Computed properties of HfTi3Ga2 (Pmc21)

The starting structure is a calculated one from the Alexandria database (agm005603047).

The geometry is from r2SCAN (our DFT code, 500 eV cutoff) under symmetry constraints. Single-point runs followed with the hybrid HSE06 (our DFT code). Values from PBEsol (our DFT code) and the machine-learned potential PET-OMAD-S follow a separate relaxation.

Computing times, on virtual CPUs of a shared AMD EPYC server
Method | k-points | One run
r2SCAN (our DFT code) | 10×4×5 | 2.3 min on 1 CPU
r2SCAN (VASP) | 10×4×5 | not given
PBEsol (our DFT code) | 10×4×5 | 92 s on 1 CPU
MS-B86bl (VASP) | 10×4×5 | not given
r2SCAN+SOC (our DFT code) | 10×4×5 | 2.2 min on 4 CPUs
HSE06 (our DFT code) | 10×4×5 | 1.9 min on 8 CPUs
HSE03 (our DFT code) | 10×4×5 | 1.8 min on 8 CPUs
PET-OMAD-S | n/a | under 1 s on 1 CPU
One run is the wall time to compute the 12-atom cell from scratch, at fixed geometry with those k-points, plus any analysis of its bands, orbitals and charges, which differs between methods.

HSE06 tends to make a metal's bands too wide and its moments too large, so a GGA is often nearer to measurement. The density of states is a broadened average over interpolated bands, and can be 20% or more from the value at the Fermi level itself.

Orthorhombic, Pmc21 (No. 26), with a = 3.499 Å, b = 8.346 Å, c = 7.146 Å
Ti 2a (0, 0.666, 0.069), 2b (1/2, 0.171, 0.331), 2b (1/2, 0.584, 0.403)
Ga 2a (0, 0.383, 0.200), 2b (1/2, 0.124, 0.699)
Hf 2a (0, 0.088, 0.998)

Formation energy (eV/atom): r2SCAN gives −0.392, PBEsol gives −0.367, PET-OMAD-S gives −0.370
Volume per atom (Å³): r2SCAN gives 17.39, PBEsol gives 17.00, PET-OMAD-S gives 16.99
Bulk modulus (GPa): PBEsol gives 127, PET-OMAD-S gives 114
Density of states within 0.4 eV of E_F (states/eV per atom): r2SCAN gives 1.01, HSE06 gives 0.63, PBEsol gives 1.16
Shear modulus (GPa): PBEsol gives 55, PET-OMAD-S gives 39
Debye temperature from elasticity (K): PBEsol gives 349, PET-OMAD-S gives 296
Highest phonon at Γ (cm⁻¹): PBEsol gives 303, PET-OMAD-S gives 292

It has no band gap in r2SCAN, and the states at the Fermi level are mainly Ti d. It has none in HSE06 or HSE03 either.

At 0 K, PBEsol finds no imaginary vibration at the zone centre.